Relaxed structures: TaZn7

In TaZn7, one Zn atom in 28 (next to 12 Zn) was replaced by Al, In or Hg. All runs used one cell of 32 atoms, in which the atoms and the lattice relaxed.

TaZn7 (Fm-3m), relaxed in SG4 (VASP):
{"group": "Fm-3m", "cell": {"a": 7.764}, "sites": [["Ta", "4a", 0, 0, 0], ["Zn", "4b", 0, 0, 0.5], ["Zn", "24d", 0, 0.25, 0.25]]}

TaZn7 (Fm-3m), relaxed in r2SCAN+SOC (our DFT code):
{"group": "Fm-3m", "cell": {"a": 7.791}, "sites": [["Ta", "4a", 0, 0, 0], ["Zn", "4b", 0, 0, 0.5], ["Zn", "24d", 0, 0.25, 0.25]]}

Al substituting for Zn (next to 12 Zn) in TaZn7 (Fm-3m), 1 in 28, relaxed in r2SCAN (our DFT code):
{"group": "Pm-3m", "cell": {"a": 7.796}, "sites": [["Al", "1b", 0.5, 0.5, 0.5], ["Ta", "1a", 0, 0, 0], ["Ta", "3c", 0, 0.5, 0.5], ["Zn", "3d", 0, 0, 0.5], ["Zn", "12i", 0, 0.2497, 0.2497], ["Zn", "12j", 0.2482, 0.2482, 0.5]]}

Al substituting for Zn (next to 12 Zn) in TaZn7 (Fm-3m), 1 in 28, relaxed in PBEsol (our DFT code):
{"group": "Pm-3m", "cell": {"a": 7.764}, "sites": [["Al", "1b", 0.5, 0.5, 0.5], ["Ta", "1a", 0, 0, 0], ["Ta", "3c", 0, 0.5, 0.5], ["Zn", "3d", 0, 0, 0.5], ["Zn", "12i", 0, 0.2496, 0.2496], ["Zn", "12j", 0.2479, 0.2479, 0.5]]}

Al substituting for Zn (next to 12 Zn) in TaZn7 (Fm-3m), 1 in 28, relaxed in SG4 (VASP):
{"group": "Pm-3m", "cell": {"a": 7.771}, "sites": [["Al", "1b", 0.5, 0.5, 0.5], ["Ta", "1a", 0, 0, 0], ["Ta", "3c", 0, 0.5, 0.5], ["Zn", "3d", 0, 0, 0.5], ["Zn", "12i", 0, 0.2496, 0.2496], ["Zn", "12j", 0.2479, 0.2479, 0.5]]}

Al substituting for Zn (next to 12 Zn) in TaZn7 (Fm-3m), 1 in 28, relaxed in r2SCAN+SOC (our DFT code):
{"group": "Pm-3m", "cell": {"a": 7.794}, "sites": [["Al", "1b", 0.5, 0.5, 0.5], ["Ta", "1a", 0, 0, 0], ["Ta", "3c", 0, 0.5, 0.5], ["Zn", "3d", 0, 0, 0.5], ["Zn", "12i", 0, 0.2497, 0.2497], ["Zn", "12j", 0.2482, 0.2482, 0.5]]}

Al substituting for Zn (next to 12 Zn) in TaZn7 (Fm-3m), 1 in 28, relaxed in HSE06 (our DFT code):
{"group": "Pm-3m", "cell": {"a": 7.892}, "sites": [["Al", "1b", 0.5, 0.5, 0.5], ["Ta", "1a", 0, 0, 0], ["Ta", "3c", 0, 0.5, 0.5], ["Zn", "3d", 0, 0, 0.5], ["Zn", "12i", 0, 0.2498, 0.2498], ["Zn", "12j", 0.2485, 0.2485, 0.5]]}

In substituting for Zn (next to 12 Zn) in TaZn7 (Fm-3m), 1 in 28, relaxed in r2SCAN (our DFT code):
{"group": "Pm-3m", "cell": {"a": 7.835}, "sites": [["In", "1b", 0.5, 0.5, 0.5], ["Ta", "1a", 0, 0, 0], ["Ta", "3c", 0, 0.5, 0.5], ["Zn", "3d", 0, 0, 0.5], ["Zn", "12i", 0, 0.2492, 0.2492], ["Zn", "12j", 0.2428, 0.2428, 0.5]]}

In substituting for Zn (next to 12 Zn) in TaZn7 (Fm-3m), 1 in 28, relaxed in PBEsol (our DFT code):
{"group": "Pm-3m", "cell": {"a": 7.8}, "sites": [["In", "1b", 0.5, 0.5, 0.5], ["Ta", "1a", 0, 0, 0], ["Ta", "3c", 0, 0.5, 0.5], ["Zn", "3d", 0, 0, 0.5], ["Zn", "12i", 0, 0.2492, 0.2492], ["Zn", "12j", 0.2429, 0.2429, 0.5]]}

In substituting for Zn (next to 12 Zn) in TaZn7 (Fm-3m), 1 in 28, relaxed in SG4 (VASP):
{"group": "Pm-3m", "cell": {"a": 7.807}, "sites": [["In", "1b", 0.5, 0.5, 0.5], ["Ta", "1a", 0, 0, 0], ["Ta", "3c", 0, 0.5, 0.5], ["Zn", "3d", 0, 0, 0.5], ["Zn", "12i", 0, 0.2492, 0.2492], ["Zn", "12j", 0.2431, 0.2431, 0.5]]}

In substituting for Zn (next to 12 Zn) in TaZn7 (Fm-3m), 1 in 28, relaxed in r2SCAN+SOC (our DFT code):
{"group": "Pm-3m", "cell": {"a": 7.833}, "sites": [["In", "1b", 0.5, 0.5, 0.5], ["Ta", "1a", 0, 0, 0], ["Ta", "3c", 0, 0.5, 0.5], ["Zn", "3d", 0, 0, 0.5], ["Zn", "12i", 0, 0.2491, 0.2491], ["Zn", "12j", 0.2429, 0.2429, 0.5]]}

In substituting for Zn (next to 12 Zn) in TaZn7 (Fm-3m), 1 in 28, relaxed in HSE06 (our DFT code):
{"group": "Pm-3m", "cell": {"a": 7.93}, "sites": [["In", "1b", 0.5, 0.5, 0.5], ["Ta", "1a", 0, 0, 0], ["Ta", "3c", 0, 0.5, 0.5], ["Zn", "3d", 0, 0, 0.5], ["Zn", "12i", 0, 0.2492, 0.2492], ["Zn", "12j", 0.2437, 0.2437, 0.5]]}

Hg substituting for Zn (next to 12 Zn) in TaZn7 (Fm-3m), 1 in 28, relaxed in r2SCAN (our DFT code):
{"group": "Pm-3m", "cell": {"a": 7.832}, "sites": [["Hg", "1b", 0.5, 0.5, 0.5], ["Ta", "1a", 0, 0, 0], ["Ta", "3c", 0, 0.5, 0.5], ["Zn", "3d", 0, 0, 0.5], ["Zn", "12i", 0, 0.2495, 0.2495], ["Zn", "12j", 0.2445, 0.2445, 0.5]]}

Hg substituting for Zn (next to 12 Zn) in TaZn7 (Fm-3m), 1 in 28, relaxed in PBEsol (our DFT code):
{"group": "Pm-3m", "cell": {"a": 7.794}, "sites": [["Hg", "1b", 0.5, 0.5, 0.5], ["Ta", "1a", 0, 0, 0], ["Ta", "3c", 0, 0.5, 0.5], ["Zn", "3d", 0, 0, 0.5], ["Zn", "12i", 0, 0.2495, 0.2495], ["Zn", "12j", 0.2447, 0.2447, 0.5]]}

Hg substituting for Zn (next to 12 Zn) in TaZn7 (Fm-3m), 1 in 28, relaxed in SG4 (VASP):
{"group": "Pm-3m", "cell": {"a": 7.803}, "sites": [["Hg", "1b", 0.5, 0.5, 0.5], ["Ta", "1a", 0, 0, 0], ["Ta", "3c", 0, 0.5, 0.5], ["Zn", "3d", 0, 0, 0.5], ["Zn", "12i", 0, 0.2495, 0.2495], ["Zn", "12j", 0.2448, 0.2448, 0.5]]}

Hg substituting for Zn (next to 12 Zn) in TaZn7 (Fm-3m), 1 in 28, relaxed in r2SCAN+SOC (our DFT code):
{"group": "Pm-3m", "cell": {"a": 7.829}, "sites": [["Hg", "1b", 0.5, 0.5, 0.5], ["Ta", "1a", 0, 0, 0], ["Ta", "3c", 0, 0.5, 0.5], ["Zn", "3d", 0, 0, 0.5], ["Zn", "12i", 0, 0.2494, 0.2494], ["Zn", "12j", 0.2447, 0.2447, 0.5]]}

Hg substituting for Zn (next to 12 Zn) in TaZn7 (Fm-3m), 1 in 28, relaxed in HSE06 (our DFT code):
{"group": "Pm-3m", "cell": {"a": 7.924}, "sites": [["Hg", "1b", 0.5, 0.5, 0.5], ["Ta", "1a", 0, 0, 0], ["Ta", "3c", 0, 0.5, 0.5], ["Zn", "3d", 0, 0, 0.5], ["Zn", "12i", 0, 0.2495, 0.2495], ["Zn", "12j", 0.2455, 0.2455, 0.5]]}
